Relaxed structures from a DFT study of Y on Hf's site in HfO2 (P42/nmc)

They can include metastable forms and reference structures, such as a clean host or a free molecule. Learned potentials proposed many of the starting structures, and made any amorphous part.

A periodic cell (Hf19O40Y, net moment 1 μB), relaxed in HSE06:
60
Lattice="3.5764 7.1528 -5.2019 3.5764 7.1528 5.2019 7.1528 -3.5764 -5.2019" pbc="T T T"
O 9.811 2.544 -8.084
O 8.12 4.487 -7.566
Hf 6.326 4.449 -6.553
Hf 9.86 4.512 -6.481
O 6.295 2.686 -5.479
O 9.856 2.735 -5.49
O 9.78 6.274 -5.461
O 13.445 9.801 -5.476
O 6.147 6.193 -5.436
O 8.023 4.489 -4.96
O 7.953 8.019 -4.964
O 8.082 0.917 -4.939
O 4.481 4.407 -4.921
O 11.519 8.044 -4.947
Hf 8.056 -0.889 -3.927
Hf 8.042 2.711 -3.921
Hf 4.444 6.325 -3.876
Hf 8.039 6.264 -3.889
Hf 11.599 6.302 -3.851
Hf 8.056 9.813 -3.923
Hf 11.635 9.809 -3.919
Hf 4.456 2.596 -3.792
O 6.264 -0.796 -2.873
O 6.281 2.654 -2.866
O 9.835 2.678 -2.902
O 9.831 6.124 -2.871
O 6.264 9.885 -2.862
O 9.864 9.934 -2.885
O 2.64 2.633 -2.816
O 6.246 6.222 -2.849
O 4.367 8.02 -2.454
O 8.184 8.046 -2.445
O 4.458 0.948 -2.319
O 8.05 0.917 -2.349
O 4.469 4.397 -2.313
O 8.027 4.431 -2.336
O 11.579 7.997 -2.336
O 8.089 11.691 -2.35
Hf 6.278 11.702 -1.437
Hf 2.661 0.869 -1.281
Hf 6.272 0.896 -1.319
Hf 2.682 4.477 -1.27
Hf 6.246 4.465 -1.31
Hf 9.835 4.464 -1.322
Y 6.293 8.059 -1.307
Hf 9.835 8.058 -1.266
O 2.632 2.662 -0.255
O 6.184 2.692 -0.261
O 9.868 6.257 -0.277
O 6.243 6.147 -0.16
O 6.457 10.089 -0.149
O 0.876 0.898 0.23
O 8.122 4.433 0.25
O 4.35 4.467 0.284
O 8.091 8.024 0.279
O 4.514 8.132 0.253
Hf 8.065 6.217 1.285
Hf 4.535 6.279 1.294
O 6.322 6.268 2.375
O 4.475 7.963 2.855

A periodic cell (Hf19O40Y, charge +1), relaxed in DD-RSH-CAM:
60
Lattice="3.5764 7.1528 -5.2019 3.5764 7.1528 5.2019 7.1528 -3.5764 -5.2019" pbc="T T T"
O 9.678 2.587 -7.976
O 8.041 4.461 -7.516
Hf 6.241 4.358 -6.499
Hf 9.838 4.41 -6.492
O 6.258 6.282 -5.479
O 6.284 2.598 -5.43
O 9.852 2.664 -5.404
O 9.812 6.203 -5.447
O 13.393 9.763 -5.41
O 8.087 8.011 -5.03
O 8.098 0.839 -4.893
O 4.573 4.445 -4.918
O 8.025 4.421 -4.928
O 11.534 7.997 -4.881
O 6.258 6.356 -4.058
Hf 8.044 -0.984 -3.904
Hf 4.58 2.63 -3.932
Hf 8.062 2.616 -3.91
Hf 4.17 6.237 -3.915
Hf 8.344 6.212 -3.924
Hf 7.979 9.73 -3.904
Hf 11.784 6.238 -3.815
Hf 11.507 9.773 -3.848
O 6.298 -0.909 -2.817
O 6.301 2.75 -2.796
O 9.791 2.881 -2.83
O 9.989 6.154 -2.791
O 6.243 9.839 -2.803
O 9.753 9.872 -2.787
O 2.84 2.759 -2.747
O 8.114 7.88 -2.467
O 4.541 0.899 -2.396
O 4.406 7.857 -2.436
O 8.078 0.954 -2.296
O 4.588 4.786 -2.261
O 7.932 4.817 -2.265
O 11.612 7.985 -2.275
O 8.008 11.725 -2.293
Hf 2.795 0.969 -1.36
Hf 6.293 0.842 -1.281
Hf 9.865 4.468 -1.306
Hf 9.811 7.953 -1.284
Hf 6.261 11.582 -1.266
Hf 6.275 4.378 -1.157
Hf 2.727 4.481 -1.238
Y 6.25 8.074 -1.21
O 2.681 2.629 -0.194
O 6.249 2.623 -0.179
O 9.803 6.238 -0.211
O 6.25 6.14 -0.131
O 6.286 9.932 -0.088
O 0.761 0.866 0.209
O 4.412 4.402 0.326
O 8.079 4.385 0.303
O 8.091 8.018 0.267
O 4.451 8.052 0.312
Hf 8.054 6.196 1.323
Hf 4.506 6.248 1.353
O 6.299 6.252 2.446
O 4.583 8.065 2.874

A periodic cell (Hf19O40Y, net moment 1 μB), relaxed in DD-RSH-CAM:
60
Lattice="3.5764 7.1528 -5.2019 3.5764 7.1528 5.2019 7.1528 -3.5764 -5.2019" pbc="T T T"
O 9.801 2.524 -8.077
O 8.1 4.496 -7.572
Hf 6.279 4.498 -6.498
Hf 9.81 4.523 -6.475
O 6.368 2.672 -5.547
O 9.776 2.736 -5.512
O 9.842 6.309 -5.491
O 13.535 9.795 -5.473
O 6.215 6.303 -5.44
O 8.092 0.949 -4.961
O 4.61 4.387 -4.95
O 8.033 4.543 -4.97
O 8.036 8.076 -5.01
O 11.546 8.114 -4.974
O 4.43 8.03 -4.527
Hf 8.034 2.76 -3.954
Hf 8.071 -0.743 -3.861
Hf 4.417 2.623 -3.894
Hf 4.458 6.078 -3.867
Hf 8.036 6.322 -3.908
Hf 11.619 6.333 -3.943
Hf 8.064 9.842 -3.926
Hf 11.633 9.851 -3.899
O 6.253 -0.779 -2.88
O 6.251 2.64 -2.924
O 9.812 2.715 -2.905
O 9.838 6.078 -2.917
O 6.302 9.902 -2.854
O 9.846 9.956 -2.917
O 2.641 2.611 -2.849
O 6.254 6.183 -2.848
O 8.176 8.018 -2.469
O 4.482 0.937 -2.387
O 8.08 0.899 -2.355
O 7.991 4.407 -2.358
O 4.36 8.04 -2.413
O 11.563 7.985 -2.376
O 4.436 4.414 -2.345
O 8.071 11.707 -2.333
Hf 6.279 0.942 -1.352
Hf 9.756 4.442 -1.354
Hf 2.77 0.899 -1.33
Hf 2.624 4.489 -1.266
Hf 6.223 4.486 -1.34
Y 6.277 8.039 -1.297
Hf 9.837 8.029 -1.289
Hf 6.292 11.627 -1.333
O 2.56 2.641 -0.26
O 6.199 2.737 -0.297
O 9.947 6.239 -0.301
O 6.259 6.125 -0.155
O 6.249 9.954 -0.17
O 8.176 4.441 0.237
O 8.114 8.025 0.23
O 4.311 4.479 0.271
O 4.442 8.056 0.344
Hf 8.064 6.226 1.277
Hf 4.503 6.255 1.356
O 6.323 6.271 2.364
O 4.486 7.895 3.11

A periodic cell (Hf19O40Y, charge -1), relaxed in DD-RSH-CAM:
60
Lattice="3.5764 7.1528 -5.2019 3.5764 7.1528 5.2019 7.1528 -3.5764 -5.2019" pbc="T T T"
O 9.816 2.564 -8.092
O 8.101 4.513 -7.531
Hf 6.29 4.478 -6.475
Hf 9.845 4.479 -6.471
O 6.308 2.663 -5.5
O 9.789 2.697 -5.501
O 6.304 6.284 -5.463
O 9.794 6.269 -5.506
O 13.455 9.784 -5.478
O 8.056 8.072 -4.97
O 8.075 0.885 -4.912
O 4.599 4.466 -4.904
O 8.018 4.476 -4.912
O 11.508 8.065 -4.918
Hf 8.047 -0.929 -3.926
Hf 4.439 2.676 -3.886
Hf 8.05 2.681 -3.906
Hf 4.456 6.257 -3.909
Hf 8.048 6.29 -3.927
Hf 11.629 6.273 -3.901
Hf 8.066 9.829 -3.909
Hf 11.623 9.832 -3.907
O 6.263 -0.76 -2.906
O 6.253 2.65 -2.894
O 9.847 2.715 -2.893
O 9.834 6.127 -2.904
O 6.257 6.213 -2.873
O 6.266 9.879 -2.872
O 9.857 9.952 -2.888
O 2.659 2.691 -2.836
O 4.352 8.049 -2.44
O 8.171 8.044 -2.442
O 4.445 0.937 -2.346
O 8.069 0.947 -2.306
O 4.461 4.427 -2.304
O 8.031 4.417 -2.306
O 11.575 8.001 -2.327
O 8.062 11.667 -2.303
Hf 2.688 0.892 -1.3
Hf 6.251 0.916 -1.33
Hf 9.848 4.443 -1.329
Hf 2.66 4.46 -1.274
Hf 6.251 4.477 -1.327
Y 6.26 8.044 -1.299
Hf 9.832 8.034 -1.27
Hf 6.272 11.614 -1.326
O 2.64 2.653 -0.26
O 6.223 2.73 -0.278
O 9.883 6.243 -0.304
O 6.261 6.135 -0.163
O 6.263 9.953 -0.165
O 0.889 0.865 0.233
O 8.165 4.449 0.285
O 4.343 4.469 0.299
O 8.094 8.039 0.268
O 4.428 8.051 0.27
Hf 8.045 6.242 1.302
Hf 4.503 6.256 1.313
O 6.284 6.25 2.366
O 4.502 8.006 2.858

A periodic cell (Hf19O40Y, net moment 1 μB), relaxed in DD-RSH-CAM:
60
Lattice="3.5764 7.1528 -5.2019 3.5764 7.1528 5.2019 7.1528 -3.5764 -5.2019" pbc="T T T"
O 9.812 2.545 -8.089
O 8.121 4.488 -7.564
Hf 6.331 4.45 -6.559
Hf 9.859 4.511 -6.478
O 6.295 2.688 -5.487
O 9.853 2.733 -5.495
O 9.779 6.274 -5.467
O 13.452 9.799 -5.482
O 6.144 6.191 -5.441
O 8.023 4.49 -4.956
O 7.952 8.02 -4.959
O 8.08 0.918 -4.936
O 4.49 4.404 -4.904
O 11.515 8.045 -4.943
Hf 8.054 -0.885 -3.929
Hf 8.039 2.711 -3.923
Hf 4.444 6.339 -3.87
Hf 8.04 6.266 -3.889
Hf 11.603 6.3 -3.853
Hf 8.056 9.814 -3.922
Hf 11.637 9.807 -3.921
Hf 4.45 2.586 -3.787
O 6.263 -0.797 -2.878
O 6.279 2.653 -2.871
O 9.832 2.675 -2.906
O 9.833 6.123 -2.877
O 6.246 6.226 -2.852
O 6.263 9.887 -2.869
O 9.866 9.936 -2.892
O 2.639 2.629 -2.817
O 4.367 8.023 -2.449
O 8.184 8.047 -2.439
O 4.457 0.947 -2.315
O 8.048 0.917 -2.348
O 4.469 4.396 -2.308
O 8.027 4.431 -2.333
O 11.579 7.996 -2.333
O 8.089 11.691 -2.341
Hf 6.273 11.698 -1.441
Hf 2.659 0.867 -1.279
Hf 6.271 0.896 -1.319
Hf 2.682 4.475 -1.27
Hf 6.245 4.465 -1.312
Hf 9.835 4.464 -1.324
Y 6.294 8.066 -1.3
Hf 9.836 8.059 -1.267
O 2.631 2.662 -0.258
O 6.183 2.692 -0.268
O 9.867 6.257 -0.283
O 6.242 6.146 -0.164
O 6.469 10.101 -0.15
O 0.876 0.902 0.235
O 8.124 4.431 0.253
O 4.351 4.466 0.288
O 8.093 8.02 0.285
O 4.51 8.128 0.259
Hf 8.065 6.213 1.282
Hf 4.533 6.277 1.295
O 6.323 6.266 2.369
O 4.474 7.96 2.861
